Trigonal NbV3Se6Te2 from first principles

NbV3Se6Te2 was derived from NbMo3Se6Te2 (P3m1; itself made from MoSe2 by substitution) by replacing Mo by Zr, then replacing Zr by V.

We optimised the atoms and lattice with plane-wave r2SCAN+D3(BJ) in VASP, keeping the symmetry. For comparison we relaxed it with rev-vdW-DF2 (VASP).

Computing times, on virtual CPUs of a shared AMD EPYC server
Method | k-points | One run
r2SCAN+D3(BJ) (VASP) | 10×10×1 | 4.6 min on 12 CPUs
rev-vdW-DF2 (VASP) | 10×10×1 | 4.4 min on 16 CPUs
One run is the wall time to compute the 12-atom cell from scratch, at fixed geometry with those k-points, plus any analysis of its bands, orbitals and charges, which differs between methods.

r2SCAN+D3(BJ) tends to overstate a metal's moments. The density of states is a broadened average over interpolated bands, and can be 20% or more from the value at the Fermi level itself. The spins were started parallel, and another order may lie lower.

data_NbV3Se6Te2
_symmetry_space_group_name_H-M 'P3m1'
_symmetry_Int_Tables_number 156
_cell_length_a 3.435
_cell_length_b 3.435
_cell_length_c 26.021
_cell_angle_alpha 90
_cell_angle_beta 90
_cell_angle_gamma 120
loop_
_atom_site_label
_atom_site_fract_x
_atom_site_fract_y
_atom_site_fract_z
Se1 0.3333 0.6667 0.4393
Se2 0.3333 0.6667 0.32
Se3 0.6667 0.3333 0.064
Se4 0.6667 0.3333 0.6886
Se5 0.3333 0.6667 0.8088
Se6 0.6667 0.3333 0.5598
Nb1 0.3333 0.6667 0.6241
V1 0.6667 0.3333 0.3798
V2 0.3333 0.6667 0.1214
V3 0.6667 0.3333 0.866
Te1 0.6667 0.3333 0.1918
Te2 0.3333 0.6667 0.9364

Property | Method and value
Formation energy (eV/atom) | r2SCAN+D3(BJ) gives −0.758, rev-vdW-DF2 gives −0.642
Spin moment per atom (μB) | r2SCAN+D3(BJ) gives 0.32, rev-vdW-DF2 gives 0.21
Volume per atom (Å³) | r2SCAN+D3(BJ) gives 22.16, rev-vdW-DF2 gives 21.84
Density of states within 0.4 eV of E_F (states/eV per atom) | r2SCAN+D3(BJ) gives 0.29, rev-vdW-DF2 gives 0.60

It has no band gap in r2SCAN+D3(BJ), and the states at the Fermi level are mainly V d and Nb d.